Relaxed structures: HfNi2Si2

In HfNi2Si2, every Hf atom was replaced by Ti, V or Ta. Each began in the structure of HfNi2Si2, and the atoms and the lattice relaxed within its symmetry.

HfNi2Si2 (I4/mmm), relaxed in optB86b-vdW (VASP):
{"group": "I4/mmm", "cell": {"a": 3.738, "c": 9.641}, "sites": [["Hf", "2a", 0, 0, 0], ["Ni", "4d", 0, 0.5, 0.25], ["Si", "4e", 0, 0, 0.3809]]}

TiNi2Si2 (I4/mmm), relaxed in optB86b-vdW (VASP):
{"group": "I4/mmm", "cell": {"a": 3.604, "c": 9.913}, "sites": [["Ni", "4d", 0, 0.5, 0.25], ["Si", "4e", 0, 0, 0.3859], ["Ti", "2a", 0, 0, 0]]}

TiNi2Si2 (I4/mmm), relaxed in r2SCAN+rVV10 (our DFT code):
{"group": "I4/mmm", "cell": {"a": 3.58, "c": 9.869}, "sites": [["Ni", "4d", 0, 0.5, 0.25], ["Si", "4e", 0, 0, 0.3856], ["Ti", "2a", 0, 0, 0]]}

VNi2Si2 (I4/mmm), spin-polarized, relaxed in optB86b-vdW (VASP):
{"group": "I4/mmm", "cell": {"a": 3.479, "c": 10.221}, "sites": [["Ni", "4d", 0, 0.5, 0.25], ["Si", "4e", 0, 0, 0.3894], ["V", "2a", 0, 0, 0]]}

VNi2Si2 (I4/mmm), spin-polarized, relaxed in r2SCAN+rVV10 (our DFT code):
{"group": "I4/mmm", "cell": {"a": 3.456, "c": 10.188}, "sites": [["Ni", "4d", 0, 0.5, 0.25], ["Si", "4e", 0, 0, 0.3894], ["V", "2a", 0, 0, 0]]}

VNi2Si2 (I4/mmm), spin-polarized, relaxed in HSEsol (our DFT code):
{"group": "I4/mmm", "cell": {"a": 3.422, "c": 10.141}, "sites": [["Ni", "4d", 0, 0.5, 0.25], ["Si", "4e", 0, 0, 0.3895], ["V", "2a", 0, 0, 0]]}

TaNi2Si2 (I4/mmm), relaxed in SG4 (VASP):
{"group": "I4/mmm", "cell": {"a": 3.57, "c": 9.887}, "sites": [["Ni", "4d", 0, 0.5, 0.25], ["Si", "4e", 0, 0, 0.3847], ["Ta", "2a", 0, 0, 0]]}

TaNi2Si2 (I4/mmm), relaxed in optB86b-vdW (VASP):
{"group": "I4/mmm", "cell": {"a": 3.594, "c": 9.93}, "sites": [["Ni", "4d", 0, 0.5, 0.25], ["Si", "4e", 0, 0, 0.3847], ["Ta", "2a", 0, 0, 0]]}

TaNi2Si2 (I4/mmm), held on the lattice of HfNi2Si2, relaxed in optB86b-vdW (VASP):
{"group": "I4/mmm", "cell": {"a": 3.738, "c": 9.639}, "sites": [["Ni", "4d", 0, 0.5, 0.25], ["Si", "4e", 0, 0, 0.3808], ["Ta", "2a", 0, 0, 0]]}

TaNi2Si2 (I4/mmm), held on the lattice of HfNi2Si2, relaxed in HSEsol (our DFT code):
{"group": "I4/mmm", "cell": {"a": 3.721, "c": 9.443}, "sites": [["Ni", "4d", 0, 0.5, 0.25], ["Si", "4e", 0, 0, 0.3783], ["Ta", "2a", 0, 0, 0]]}

TaNi2Si2 (I4/mmm), held on the lattice of HfNi2Si2, relaxed in HSE06 (our DFT code):
{"group": "I4/mmm", "cell": {"a": 3.751, "c": 9.5}, "sites": [["Ni", "4d", 0, 0.5, 0.25], ["Si", "4e", 0, 0, 0.3785], ["Ta", "2a", 0, 0, 0]]}
